Relaxed structures: Zr2V3Fe

The amount of Sc in Zr2V3Fe was varied, by putting it in place of one Zr atom in cells of 24 and 12 atoms. In each cell the atoms and the lattice relaxed.

Zr2V3Fe (R-3m), relaxed in LDA (CP2K):
{"group": "R-3m", "cell": {"a": 5.106, "c": 11.87}, "sites": [["Fe", "3a", 0, 0, 0], ["V", "9d", 0, 0.5, 0.5], ["Zr", "6c", 0, 0, 0.3737]]}

Sc substituting for Zr in Zr2V3Fe (R-3m), 12.5% Sc, relaxed in PBEsol (Quantum ESPRESSO):
{"group": "R3m", "cell": {"a": 10.321, "c": 11.923}, "sites": [["Fe", "3a", 0, 0, 0.9993], ["Fe", "9b", 0.0002, 0.5001, 0.0003], ["Sc", "3a", 0, 0, 0.6258], ["V", "9b", 0.0831, 0.1661, 0.1662], ["V", "9b", 0.1676, 0.0838, 0.8333], ["V", "18c", 0.0839, 0.4164, 0.1673], ["Zr", "3a", 0, 0, 0.3737], ["Zr", "9b", 0.0002, 0.5001, 0.6259], ["Zr", "9b", 0.0012, 0.5006, 0.3735]]}

Sc substituting for Zr in Zr2V3Fe (R-3m), 12.5% Sc, relaxed in LDA (CP2K):
{"group": "R3m", "cell": {"a": 10.209, "c": 11.843}, "sites": [["Fe", "3a", 0, 0, 0.9993], ["Fe", "9b", 0.0001, 0.5001, 0.0004], ["Sc", "3a", 0, 0, 0.626], ["V", "9b", 0.083, 0.1661, 0.1662], ["V", "9b", 0.1676, 0.0838, 0.8332], ["V", "18c", 0.084, 0.4165, 0.1673], ["Zr", "3a", 0, 0, 0.3738], ["Zr", "9b", 0.0002, 0.5001, 0.626], ["Zr", "9b", 0.0014, 0.5007, 0.3733]]}

Sc substituting for Zr in Zr2V3Fe (R-3m), 25% Sc, relaxed in PBEsol (Quantum ESPRESSO):
12
Lattice="-2.5816 -4.4715 0 2.5816 -4.4715 0 0 2.981 7.9202" pbc="T T T"
Fe 0 0 0.002
Zr 0 -5.962 0.465
V -1.291 -3.727 1.979
V 1.291 -3.727 1.979
V 0 -1.49 1.979
Zr 0 -5.962 3.467
Fe 0 -2.981 3.958
Zr 0 0 4.442
V 0 -4.473 5.951
V -1.292 -2.235 5.951
V 1.292 -2.235 5.951
Sc 0 0 7.438

Sc substituting for Zr in Zr2V3Fe (R-3m), 25% Sc, relaxed in LDA (CP2K):
12
Lattice="-2.5527 -4.4214 0 2.5527 -4.4214 0 0 2.9476 7.8714" pbc="T T T"
Fe 0 0 0.003
Zr 0 -5.895 0.459
V -1.276 -3.684 1.964
V 1.276 -3.684 1.964
V 0 -1.474 1.964
Zr 0 -5.895 3.448
Fe 0 -2.948 3.934
Zr 0 0 4.416
V 0 -4.423 5.915
V -1.278 -2.21 5.915
V 1.278 -2.21 5.915
Sc 0 0 7.393
